Monoclinic K12C2TeSe from first principles

This crystal was modelled from Na6CS (R-3m; itself made from Na3As by substitution) by replacing S by Se, then replacing Na by K, then replacing 50% of the Se by Te in an ordered pattern. Relaxed with PBEsol (Quantum ESPRESSO) in place of PBEsol (VASP), this cell has proportions that differ by 4%, so its geometry is uncertain.

The geometry is from PBEsol (VASP, 520 eV cutoff) under symmetry constraints. Values from the machine-learned potential MACE-MPA-0 follow a separate relaxation.

Computing times, on virtual CPUs of a shared server
Method | k-points | One run
PBEsol (VASP) | 7×4×3 | 3.5 min on 16 CPUs
r2SCAN (VASP) | 7×4×3 | 13 min on 16 CPUs
MACE-MPA-0 | n/a | under 1 s on 1 CPU
One run is the wall time to compute the 16-atom cell from scratch, at fixed geometry with those k-points, plus any analysis of its bands, orbitals and charges, which differs between methods.

The density of states is a broadened average over interpolated bands, and can be 20% or more from the value at the Fermi level itself. The formation energy's elemental references include diamond-cubic C. The k-mesh alone can make changes of about 3% in the density of states, so its trend here is hardly resolved.

The crystal is monoclinic (P2/m). Its primitive cell in extended XYZ format, in Å:
16
Lattice="5.3829 0 0 0 -9.3939 -0.0308 0 3.0739 -13.9464" pbc="T T T"
C 0 0 0
C 2.691 -4.697 -0.015
K 0 -6.416 -11.164
K 2.691 -1.525 -11.195
K 0 -0.178 -8.123
K 2.691 -4.587 -8.184
K 2.691 1.508 -13.675
K 0 -3.179 -13.555
K 2.691 -7.828 -0.303
K 0 -3.141 -0.423
K 0 -6.142 -5.855
K 2.691 -1.733 -5.793
K 0 0.096 -2.814
K 2.691 -4.795 -2.782
Te 2.691 1.537 -6.973
Se 0 -3.16 -6.989

Method | Formation energy (eV/atom) | Volume per atom (Å³) | Bulk modulus (GPa) | Density of states within 0.4 eV of E_F (states/eV per atom)
PBEsol | 0.261 | 44.11 | n/a | 0.62
MACE-MPA-0 | 0.164 | 48.46 | 10 | n/a

It has no band gap in PBEsol, and the states at the Fermi level are mainly C p. In Quantum ESPRESSO, PBEsol gives a volume per atom of 42.05 Å³. Local-orbital RPBE in the program SIESTA has no result, as its relaxation didn't settle in 14 steps.

At 0 K, MACE-MPA-0 finds it unstable, with imaginary vibration at the zone centre (down to 27i cm⁻¹). In PBEsol it is unstable against its elements.